Computed properties of TiTaWAl5 (P4/mmm)

This crystal was modelled from TiTaNbAl5 (P4/mmm; itself made from Ti3Al5 by substitution) by replacing Nb by W.

How was it computed?
r2SCAN: meta-GGA DFT (our DFT code), gave the structure
PBEsol: plane-wave DFT (our DFT code), relaxed for itself
PET-OMAD-S: machine-learned potential, relaxed for itself
optB86b-vdW: plane-wave DFT (VASP), relaxed for itself

Computing times, on virtual CPUs of a shared Intel Xeon (Granite Rapids) server
Method | k-points | One run
r2SCAN (our DFT code) | 9×9×4 | 42 s on 1 CPU
r2SCAN (VASP) | 9×9×4 | not given
PBEsol (our DFT code) | 9×9×4 | 27 s on 1 CPU
optB86b-vdW (VASP) | 9×9×4 | not given
r2SCAN+SOC (our DFT code) | 9×9×4 | 3.3 min on 2 CPUs
PET-OMAD-S | n/a | under 1 s on 1 CPU
One run is the wall time to compute the 8-atom cell from scratch, at fixed geometry with those k-points, plus any analysis of its bands, orbitals and charges, which differs between methods.

A machine-learned potential finds that this structure, once disturbed, distorts and gains at least 6 meV per atom. The density of states is a broadened average over interpolated bands, and can be 20% or more from the value at the Fermi level itself.

Where are the atoms?
data_TiTaWAl5
_symmetry_space_group_name_H-M 'P4/mmm'
_symmetry_Int_Tables_number 123
_cell_length_a 3.91
_cell_length_b 3.91
_cell_length_c 8.241
_cell_angle_alpha 90
_cell_angle_beta 90
_cell_angle_gamma 90
loop_
_atom_site_label
_atom_site_fract_x
_atom_site_fract_y
_atom_site_fract_z
Al1 0 0.5 0.2505
Al2 0 0 0
Ti1 0.5 0.5 0
W1 0.5 0.5 0.5
Ta1 0 0 0.5

What does the calculation predict?
Property | r2SCAN | PBEsol | PET-OMAD-S | optB86b-vdW
Formation energy (eV/atom) | −0.252 | −0.218 | −0.207 | −0.215
Volume per atom (Å³) | 15.75 | 15.63 | 15.68 | 15.84
Bulk modulus (GPa) | n/a | 141 | 131 | n/a
Density of states at E_F (states/eV per atom) | 0.46 | 0.54 | n/a | 0.55
Shear modulus (GPa) | n/a | 64 | 70 | n/a
Highest phonon at Γ (cm⁻¹) | n/a | 335 | 333 | n/a

It has no band gap in r2SCAN.

What is known of its stability?
At 0 K, PBEsol finds no imaginary vibration at the zone centre.